Relaxed structures: CaIr4Si2

Films of CaIr4Si2 with (001) faces were cut to different thicknesses. Each has the bulk's composition, and bare surfaces. Indices refer to the conventional cell of the ordered crystal (P42/mnm). The in-plane lattice was held at the bulk's, and all atoms relaxed.

CaIr4Si2 (P42/mnm), relaxed in PBEsol:
{"group": "P4_2/mnm", "cell": {"a": 7.541, "c": 3.821}, "sites": [["Ca", "2a", 0, 0, 0], ["Ir", "8i", 0.0761, 0.3377, 0.5], ["Si", "4f", 0.2271, 0.7729, 0.5]]}

The (001) surface of CaIr4Si2 (P42/mnm), 3.8 Å film, relaxed in r2SCAN:
14
Lattice="7.5811 0 0 0 7.5811 0 0 0 14.9111" pbc="T T F"
Ca 0 0 6.281
Si 2.415 2.415 6.379
Si 5.166 5.166 6.379
Ir 4.417 1.425 6.755
Ir 6.156 3.164 6.755
Ir 1.425 4.417 6.755
Ir 3.164 6.156 6.755
Ir 2.366 0.627 8.156
Ir 0.627 2.366 8.156
Ir 6.954 5.215 8.156
Ir 5.215 6.954 8.156
Si 6.206 1.375 8.532
Si 1.375 6.206 8.532
Ca 3.791 3.791 8.63

The (001) surface of CaIr4Si2 (P42/mnm), 3.8 Å film, relaxed in PBEsol:
14
Lattice="7.5412 0 0 0 7.5412 0 0 0 14.9111" pbc="T T F"
Ca 0 0 6.322
Si 2.401 2.401 6.368
Si 5.14 5.14 6.368
Ir 4.402 1.395 6.741
Ir 6.147 3.139 6.741
Ir 1.395 4.402 6.741
Ir 3.139 6.147 6.741
Ir 2.376 0.632 8.17
Ir 0.632 2.376 8.17
Ir 6.909 5.165 8.17
Ir 5.165 6.909 8.17
Si 6.172 1.369 8.543
Si 1.369 6.172 8.543
Ca 3.771 3.771 8.589

The (001) surface of CaIr4Si2 (P42/mnm), 5.7 Å film, relaxed in r2SCAN:
21
Lattice="7.5811 0 0 0 7.5811 0 0 0 16.8221" pbc="T T F"
Ca 0 0 6.44
Si 2.255 2.255 6.513
Si 5.326 5.326 6.513
Ir 4.384 1.348 6.607
Ir 6.233 3.197 6.607
Ir 1.348 4.384 6.607
Ir 3.197 6.233 6.607
Ir 2.503 0.56 8.411
Si 5.914 1.667 8.411
Ir 0.56 2.503 8.411
Ca 3.791 3.791 8.411
Ir 7.021 5.078 8.411
Si 1.667 5.914 8.411
Ir 5.078 7.021 8.411
Ir 4.384 1.348 10.215
Ir 6.233 3.197 10.215
Ir 1.348 4.384 10.215
Ir 3.197 6.233 10.215
Si 2.255 2.255 10.309
Si 5.326 5.326 10.309
Ca 0 0 10.382

The (001) surface of CaIr4Si2 (P42/mnm), 5.7 Å film, relaxed in PBEsol:
21
Lattice="7.5412 0 0 0 7.5412 0 0 0 16.8221" pbc="T T F"
Ca 0 0 6.467
Si 2.256 2.256 6.5
Si 5.285 5.285 6.5
Ir 4.37 1.319 6.606
Ir 6.222 3.171 6.606
Ir 1.319 4.37 6.606
Ir 3.171 6.222 6.606
Ir 2.5 0.575 8.411
Si 5.883 1.658 8.411
Ir 0.575 2.5 8.411
Ca 3.771 3.771 8.411
Ir 6.966 5.042 8.411
Si 1.658 5.883 8.411
Ir 5.042 6.966 8.411
Ir 4.37 1.319 10.217
Ir 6.222 3.171 10.217
Ir 1.319 4.37 10.217
Ir 3.171 6.222 10.217
Si 2.256 2.256 10.323
Si 5.285 5.285 10.323
Ca 0 0 10.355

The (001) surface of CaIr4Si2 (P42/mnm), 7.6 Å film, relaxed in r2SCAN:
28
Lattice="7.5811 0 0 0 7.5811 0 0 0 18.7332" pbc="T T F"
Ca 0 0 6.498
Ir 4.391 1.393 6.609
Si 2.227 2.227 6.573
Ir 6.188 3.19 6.609
Ir 1.393 4.391 6.609
Si 5.355 5.355 6.573
Ir 3.19 6.188 6.609
Ir 2.526 0.533 8.355
Ir 0.533 2.526 8.355
Ir 7.048 5.055 8.355
Ir 5.055 7.048 8.355
Si 5.87 1.711 8.492
Ca 3.791 3.791 8.492
Si 1.711 5.87 8.492
Ca 0 0 10.241
Si 2.079 2.079 10.241
Si 5.502 5.502 10.241
Ir 4.323 1.264 10.378
Ir 6.317 3.258 10.378
Ir 1.264 4.323 10.378
Ir 3.258 6.317 10.378
Ir 2.397 0.6 12.125
Ir 0.6 2.397 12.125
Ir 6.981 5.184 12.125
Ir 5.184 6.981 12.125
Si 6.017 1.564 12.16
Ca 3.791 3.791 12.235
Si 1.564 6.017 12.16

The (001) surface of CaIr4Si2 (P42/mnm), 7.6 Å film, relaxed in PBEsol:
28
Lattice="7.5412 0 0 0 7.5412 0 0 0 18.7332" pbc="T T F"
Ca 0 0 6.516
Si 2.227 2.227 6.549
Si 5.314 5.314 6.549
Ir 4.378 1.359 6.608
Ir 6.182 3.163 6.608
Ir 1.359 4.378 6.608
Ir 3.163 6.182 6.608
Ir 2.521 0.548 8.361
Ir 0.548 2.521 8.361
Ir 6.993 5.02 8.361
Ir 5.02 6.993 8.361
Si 5.845 1.697 8.486
Ca 3.771 3.771 8.481
Si 1.697 5.845 8.486
Si 2.074 2.074 10.247
Si 5.467 5.467 10.247
Ca 0 0 10.253
Ir 4.319 1.249 10.372
Ir 6.292 3.222 10.372
Ir 1.249 4.319 10.372
Ir 3.222 6.292 10.372
Ir 2.411 0.608 12.125
Ir 0.608 2.411 12.125
Ir 6.934 5.13 12.125
Ir 5.13 6.934 12.125
Si 5.998 1.543 12.184
Ca 3.771 3.771 12.217
Si 1.543 5.998 12.184

The (001) surface of CaIr4Si2 (P42/mnm), 9.6 Å film, relaxed in r2SCAN:
35
Lattice="7.5811 0 0 0 7.5811 0 0 0 20.6443" pbc="T T F"
Ca 0 0 6.502
Ir 4.395 1.378 6.615
Si 2.255 2.255 6.568
Ir 6.203 3.186 6.615
Ir 1.378 4.395 6.615
Si 5.326 5.326 6.568
Ir 3.186 6.203 6.615
Ir 2.516 0.543 8.353
Ir 0.543 2.516 8.353
Ir 7.038 5.065 8.353
Ir 5.065 7.038 8.353
Si 5.871 1.71 8.491
Ca 3.791 3.791 8.533
Si 1.71 5.871 8.491
Ca 0 0 10.322
Ir 4.343 1.227 10.322
Si 2.061 2.061 10.322
Ir 6.354 3.238 10.322
Ir 1.227 4.343 10.322
Si 5.52 5.52 10.322
Ir 3.238 6.354 10.322
Ca 3.791 3.791 12.111
Si 5.871 1.71 12.153
Si 1.71 5.871 12.153
Ir 2.516 0.543 12.291
Ir 0.543 2.516 12.291
Ir 7.038 5.065 12.291
Ir 5.065 7.038 12.291
Ir 4.395 1.378 14.029
Ir 6.203 3.186 14.029
Ir 1.378 4.395 14.029
Ir 3.186 6.203 14.029
Ca 0 0 14.142
Si 2.255 2.255 14.076
Si 5.326 5.326 14.076

The (001) surface of CaIr4Si2 (P42/mnm), 9.6 Å film, relaxed in PBEsol:
35
Lattice="7.5412 0 0 0 7.5412 0 0 0 20.6443" pbc="T T F"
Ca 0 0 6.528
Si 2.259 2.259 6.547
Si 5.282 5.282 6.547
Ir 4.382 1.345 6.615
Ir 6.196 3.159 6.615
Ir 1.345 4.382 6.615
Ir 3.159 6.196 6.615
Ir 2.51 0.557 8.356
Ir 0.557 2.51 8.356
Ir 6.984 5.031 8.356
Ir 5.031 6.984 8.356
Si 5.843 1.698 8.489
Ca 3.771 3.771 8.53
Si 1.698 5.843 8.489
Ca 0 0 10.322
Ir 4.328 1.212 10.322
Si 2.055 2.055 10.322
Ir 6.329 3.213 10.322
Ir 1.212 4.328 10.322
Si 5.487 5.487 10.322
Ir 3.213 6.329 10.322
Ca 3.771 3.771 12.114
Si 5.843 1.698 12.155
Si 1.698 5.843 12.155
Ir 2.51 0.557 12.288
Ir 0.557 2.51 12.288
Ir 6.984 5.031 12.288
Ir 5.031 6.984 12.288
Ir 4.382 1.345 14.029
Ir 6.196 3.159 14.029
Ir 1.345 4.382 14.029
Ir 3.159 6.196 14.029
Ca 0 0 14.116
Si 2.259 2.259 14.097
Si 5.282 5.282 14.097
